Relaxed structures: W3SnS5Se3

A uniaxial stress strained W3SnS5Se3 along [11-20]. Positive strain is tensile. Indices refer to the conventional cell of the ordered crystal (P3m1). The atoms and the rest of the lattice relaxed, so that the only stress is the imposed one.

W3SnS5Se3 (P3m1), -1.5% uniaxial strain along [11-20], relaxed in PBE+D3(BJ) (GPAW):
{"group": "Cm", "cell": {"a": 5.671, "b": 3.214, "c": 25.265, "beta": 90.04}, "sites": [["S", "2a", 0.0015, 0, 0.0568], ["S", "2a", 0.002, 0, 0.179], ["S", "2a", 0.3315, 0, 0.8192], ["S", "2a", 0.332, 0, 0.9414], ["S", "2a", 0.332, 0, 0.2949], ["Se", "2a", 0.0009, 0, 0.5676], ["Se", "2a", 0.0014, 0, 0.702], ["Se", "2a", 0.33, 0, 0.445], ["Sn", "2a", 0.0022, 0, 0.3612], ["W", "2a", 0.3331, 0, 0.6348], ["W", "2a", 0.334, 0, 0.1179], ["W", "2a", 0.4995, 0.5, 0.8803]]}

W3SnS5Se3 (P3m1), -3% uniaxial strain along [11-20], relaxed in PBE+D3(BJ) (GPAW):
{"group": "Cm", "cell": {"a": 5.692, "b": 3.165, "c": 25.372, "beta": 90.13}, "sites": [["S", "2a", 0.005, 0, 0.0563], ["S", "2a", 0.0062, 0, 0.1784], ["S", "2a", 0.3294, 0, 0.8192], ["S", "2a", 0.3298, 0, 0.2941], ["S", "2a", 0.3306, 0, 0.9414], ["Se", "2a", 0.0002, 0, 0.5682], ["Se", "2a", 0.0015, 0, 0.7026], ["Se", "2a", 0.3252, 0, 0.4459], ["Sn", "2a", 0.0048, 0, 0.3609], ["W", "2a", 0.3316, 0, 0.6354], ["W", "2a", 0.3369, 0, 0.1173], ["W", "2a", 0.4987, 0.5, 0.8803]]}

W3SnS5Se3 (P3m1), -4.5% uniaxial strain along [11-20], relaxed in PBE+D3(BJ) (GPAW):
{"group": "Cm", "cell": {"a": 5.712, "b": 3.116, "c": 25.429, "beta": 90.18}, "sites": [["S", "2a", 0.0067, 0, 0.056], ["S", "2a", 0.0083, 0, 0.1784], ["S", "2a", 0.3275, 0, 0.8191], ["S", "2a", 0.3284, 0, 0.2936], ["S", "2a", 0.3291, 0, 0.9415], ["Se", "2a", 0.0004, 0, 0.5682], ["Se", "2a", 0.0022, 0, 0.7029], ["Se", "2a", 0.323, 0, 0.4464], ["Sn", "2a", 0.0078, 0, 0.3609], ["W", "2a", 0.3308, 0, 0.6355], ["W", "2a", 0.3378, 0, 0.1172], ["W", "2a", 0.498, 0.5, 0.8803]]}

W3SnS5Se3 (P3m1), -4.5% uniaxial strain along [11-20], other dimensions held, relaxed in PBE+D3(BJ) (GPAW):
{"group": "Cm", "cell": {"a": 5.651, "b": 3.116, "c": 25.185, "beta": 90.0}, "sites": [["S", "2a", 0.0053, 0, 0.9448], ["S", "2a", 0.0054, 0, 0.8209], ["S", "2a", 0.3292, 0, 0.7076], ["S", "2a", 0.3294, 0, 0.1815], ["S", "2a", 0.3294, 0, 0.0576], ["Se", "2a", 0.0022, 0, 0.4326], ["Se", "2a", 0.0022, 0, 0.2962], ["Se", "2a", 0.3236, 0, 0.5527], ["Sn", "2a", 0.0062, 0, 0.6393], ["W", "2a", 0.3323, 0, 0.3644], ["W", "2a", 0.3361, 0, 0.8829], ["W", "2a", 0.4987, 0.5, 0.1195]]}
